Relaxed structures: Ga4Sb3P

In Ga4Sb3P, every P atom was replaced by N or As. Each began in the structure of Ga4Sb3P, and the atoms and the lattice relaxed within its symmetry.

Ga4Sb3N (P-43m), relaxed in r2SCAN (VASP):
{"group": "P-43m", "cell": {"a": 5.734}, "sites": [["Ga", "4e", 0.2903, 0.2903, 0.2903], ["N", "1b", 0.5, 0.5, 0.5], ["Sb", "3d", 0, 0, 0.5]]}

Ga4Sb3As (P-43m), relaxed in r2SCAN (VASP):
{"group": "P-43m", "cell": {"a": 6.021}, "sites": [["As", "1b", 0.5, 0.5, 0.5], ["Ga", "4e", 0.2589, 0.2589, 0.2589], ["Sb", "3d", 0, 0, 0.5]]}

Ga4Sb3As (P-43m), held on the lattice of Ga4Sb3P, relaxed in r2SCAN (VASP):
{"group": "P-43m", "cell": {"a": 5.965}, "sites": [["As", "1b", 0.5, 0.5, 0.5], ["Ga", "4e", 0.2592, 0.2592, 0.2592], ["Sb", "3d", 0, 0, 0.5]]}

Ga4Sb3As (P-43m), held on the lattice of Ga4Sb3P, relaxed in PBEsol (VASP):
{"group": "P-43m", "cell": {"a": 5.945}, "sites": [["As", "1b", 0.5, 0.5, 0.5], ["Ga", "4e", 0.2592, 0.2592, 0.2592], ["Sb", "3d", 0, 0, 0.5]]}
